Relaxed structures: Ti4TaAl5

In Ti4TaAl5, every Al atom was replaced by Si, Cu or Ge. Each began in the structure of Ti4TaAl5, and the atoms and the lattice relaxed within its symmetry.

Ti4TaAl5 (P4/mmm), relaxed in LDA (VASP):
{"group": "P4/mmm", "cell": {"a": 2.773, "c": 20.172}, "sites": [["Al", "1d", 0.5, 0.5, 0.5], ["Al", "2h", 0.5, 0.5, 0.103], ["Al", "2h", 0.5, 0.5, 0.3019], ["Ta", "1a", 0, 0, 0], ["Ti", "2g", 0, 0, 0.2035], ["Ti", "2g", 0, 0, 0.4005]]}

Ti4TaAl5 (P4/mmm), relaxed in SCAN (VASP):
{"group": "P4/mmm", "cell": {"a": 2.802, "c": 20.392}, "sites": [["Al", "1d", 0.5, 0.5, 0.5], ["Al", "2h", 0.5, 0.5, 0.1017], ["Al", "2h", 0.5, 0.5, 0.3013], ["Ta", "1a", 0, 0, 0], ["Ti", "2g", 0, 0, 0.2015], ["Ti", "2g", 0, 0, 0.4013]]}

Ti4TaSi5 (P4/mmm), unstable to distortion according to a learned potential, relaxed in PBEsol (GPAW):
{"group": "P4/mmm", "cell": {"a": 2.755, "c": 18.915}, "sites": [["Si", "1d", 0.5, 0.5, 0.5], ["Si", "2h", 0.5, 0.5, 0.1039], ["Si", "2h", 0.5, 0.5, 0.3014], ["Ta", "1a", 0, 0, 0], ["Ti", "2g", 0, 0, 0.2017], ["Ti", "2g", 0, 0, 0.4006]]}

Ti4TaCu5 (P4/mmm), relaxed in PBEsol (GPAW):
{"group": "P4/mmm", "cell": {"a": 2.707, "c": 19.024}, "sites": [["Cu", "1d", 0.5, 0.5, 0.5], ["Cu", "2h", 0.5, 0.5, 0.1032], ["Cu", "2h", 0.5, 0.5, 0.3015], ["Ta", "1a", 0, 0, 0], ["Ti", "2g", 0, 0, 0.2024], ["Ti", "2g", 0, 0, 0.4006]]}

Ti4TaGe5 (P4/mmm), unstable to distortion according to a learned potential, relaxed in PBEsol (GPAW):
{"group": "P4/mmm", "cell": {"a": 2.875, "c": 18.833}, "sites": [["Ge", "1d", 0.5, 0.5, 0.5], ["Ge", "2h", 0.5, 0.5, 0.1033], ["Ge", "2h", 0.5, 0.5, 0.3007], ["Ta", "1a", 0, 0, 0], ["Ti", "2g", 0, 0, 0.2015], ["Ti", "2g", 0, 0, 0.4]]}

Ti4TaGe5 (P4/mmm), unstable to distortion according to a learned potential, relaxed in LDA (VASP):
{"group": "P4/mmm", "cell": {"a": 2.854, "c": 18.717}, "sites": [["Ge", "1d", 0.5, 0.5, 0.5], ["Ge", "2h", 0.5, 0.5, 0.104], ["Ge", "2h", 0.5, 0.5, 0.3012], ["Ta", "1a", 0, 0, 0], ["Ti", "2g", 0, 0, 0.2022], ["Ti", "2g", 0, 0, 0.4002]]}

Ti4TaGe5 (P4/mmm), unstable to distortion according to a learned potential, relaxed in SCAN (VASP):
{"group": "P4/mmm", "cell": {"a": 2.887, "c": 18.845}, "sites": [["Ge", "1d", 0.5, 0.5, 0.5], ["Ge", "2h", 0.5, 0.5, 0.102], ["Ge", "2h", 0.5, 0.5, 0.2993], ["Ta", "1a", 0, 0, 0], ["Ti", "2g", 0, 0, 0.1997], ["Ti", "2g", 0, 0, 0.3987]]}

Ti4TaSi5 (P4/mmm), held on the lattice of Ti4TaAl5, relaxed in r2SCAN (VASP):
{"group": "P4/mmm", "cell": {"a": 2.813, "c": 20.435}, "sites": [["Si", "1d", 0.5, 0.5, 0.5], ["Si", "2h", 0.5, 0.5, 0.1016], ["Si", "2h", 0.5, 0.5, 0.3003], ["Ta", "1a", 0, 0, 0], ["Ti", "2g", 0, 0, 0.1998], ["Ti", "2g", 0, 0, 0.4001]]}

Ti4TaSi5 (P4/mmm), held on the lattice of Ti4TaAl5, relaxed in PBEsol (GPAW):
{"group": "P4/mmm", "cell": {"a": 2.799, "c": 20.33}, "sites": [["Si", "1d", 0.5, 0.5, 0.5], ["Si", "2h", 0.5, 0.5, 0.1022], ["Si", "2h", 0.5, 0.5, 0.3007], ["Ta", "1a", 0, 0, 0], ["Ti", "2g", 0, 0, 0.2005], ["Ti", "2g", 0, 0, 0.4003]]}
